Relaxed structures: La2Pd3CuAl4

In La2Pd3CuAl4, every Al atom was replaced by Si, Ga or In. Each began in the structure of La2Pd3CuAl4, and the atoms and the lattice relaxed within its symmetry.

La2Pd3CuAl4 (P-4m2), relaxed in PBEsol (VASP):
{"group": "P-4m2", "cell": {"a": 4.38, "c": 9.938}, "sites": [["Al", "1c", 0.5, 0.5, 0.5], ["Al", "1d", 0, 0, 0.5], ["Al", "2g", 0, 0.5, 0.8783], ["Cu", "1b", 0.5, 0.5, 0], ["La", "2g", 0, 0.5, 0.2432], ["Pd", "1a", 0, 0, 0], ["Pd", "2g", 0, 0.5, 0.6289]]}

La2Pd3CuSi4 (P-4m2), relaxed in PBEsol (VASP):
{"group": "P-4m2", "cell": {"a": 4.226, "c": 9.885}, "sites": [["Cu", "1b", 0.5, 0.5, 0], ["La", "2g", 0, 0.5, 0.25], ["Pd", "1a", 0, 0, 0], ["Pd", "2g", 0, 0.5, 0.6223], ["Si", "1c", 0.5, 0.5, 0.5], ["Si", "1d", 0, 0, 0.5], ["Si", "2g", 0, 0.5, 0.8723]]}

La2Pd3CuGa4 (P-4m2), relaxed in PBEsol (VASP):
{"group": "P-4m2", "cell": {"a": 4.37, "c": 9.89}, "sites": [["Cu", "1b", 0.5, 0.5, 0], ["Ga", "1c", 0.5, 0.5, 0.5], ["Ga", "1d", 0, 0, 0.5], ["Ga", "2g", 0, 0.5, 0.8782], ["La", "2g", 0, 0.5, 0.2469], ["Pd", "1a", 0, 0, 0], ["Pd", "2g", 0, 0.5, 0.6288]]}

La2Pd3CuIn4 (P-4m2), unstable to distortion according to a learned potential, relaxed in PBEsol (VASP):
{"group": "P-4m2", "cell": {"a": 4.602, "c": 10.412}, "sites": [["Cu", "1b", 0.5, 0.5, 0], ["In", "1c", 0.5, 0.5, 0.5], ["In", "1d", 0, 0, 0.5], ["In", "2g", 0, 0.5, 0.8792], ["La", "2g", 0, 0.5, 0.2383], ["Pd", "1a", 0, 0, 0], ["Pd", "2g", 0, 0.5, 0.6317]]}

La2Pd3CuIn4 (P-4m2), held on the lattice of La2Pd3CuAl4, relaxed in r2SCAN (VASP):
{"group": "P-4m2", "cell": {"a": 4.412, "c": 10.025}, "sites": [["Cu", "1b", 0.5, 0.5, 0], ["In", "1c", 0.5, 0.5, 0.5], ["In", "1d", 0, 0, 0.5], ["In", "2g", 0, 0.5, 0.8797], ["La", "2g", 0, 0.5, 0.2412], ["Pd", "1a", 0, 0, 0], ["Pd", "2g", 0, 0.5, 0.634]]}

La2Pd3CuIn4 (P-4m2), held on the lattice of La2Pd3CuAl4, relaxed in PBEsol (VASP):
{"group": "P-4m2", "cell": {"a": 4.38, "c": 9.938}, "sites": [["Cu", "1b", 0.5, 0.5, 0], ["In", "1c", 0.5, 0.5, 0.5], ["In", "1d", 0, 0, 0.5], ["In", "2g", 0, 0.5, 0.8794], ["La", "2g", 0, 0.5, 0.2411], ["Pd", "1a", 0, 0, 0], ["Pd", "2g", 0, 0.5, 0.6337]]}
